Crystal record: Cd3Sn2MgO6 (P4mm)

Cd3Sn2MgO6 was built from Cd3Sn2ZnO6 (P4mm; itself made from SnO by substitution) by replacing Zn by Mg.

Method
The geometry is from rVV10 (our DFT code, 420 eV cutoff) under symmetry constraints. Single-point runs followed with r2SCAN (our DFT code).

Computing times, on virtual CPUs of a shared Intel Xeon (Granite Rapids) server
Method | k-points | One run
rVV10 (our DFT code) | 8×8×3 | 2.1 min on 1 CPU
r2SCAN (our DFT code) | 8×8×3 | 77 s on 1 CPU
One run is the wall time to compute the 12-atom cell from scratch, at fixed geometry with those k-points, plus any analysis of its bands, orbitals and charges, which differs between methods.

A machine-learned potential finds that this structure, once disturbed, distorts and gains at least 115 meV per atom. The density of states is a broadened average over interpolated bands, and can be 20% or more from the value at the Fermi level itself. The orbitals' densities at the program's own Fermi level add up to more than the rVV10 density of states. Two such values in three are over 10% too low, and some by half. The geometry comes from the rVV10 functional, which tends to make lattice constants too large, by up to about 3%. A review of the runs doubts the density of states, as the average over energy may be centred away from the program's own Fermi level.

Properties
Band gap (eV): rVV10 gives 0.00, r2SCAN gives 0.17
Formation energy (eV/atom): rVV10 gives −1.232
Volume per atom (Å³): rVV10 gives 16.84
Density of states within 0.4 eV of E_F (states/eV per atom): rVV10 gives 0.08

It has no band gap in rVV10. Local-orbital LDA in the program CP2K disagrees on the volume per atom, giving 15.38 Å³.

Structure
Tetragonal, P4mm (No. 99), with a = 4.138 Å, c = 11.801 Å
O 2c (0, 1/2, 0.9773), 2c (0, 1/2, 0.3353), 2c (0, 1/2, 0.6723)
Mg 1b (1/2, 1/2, 0.6498)
Cd 1a (0, 0, 0.0452), 1a (0, 0, 0.7454), 1b (1/2, 1/2, 0.9139)
Sn 1b (1/2, 1/2, 0.2450), 1a (0, 0, 0.4308)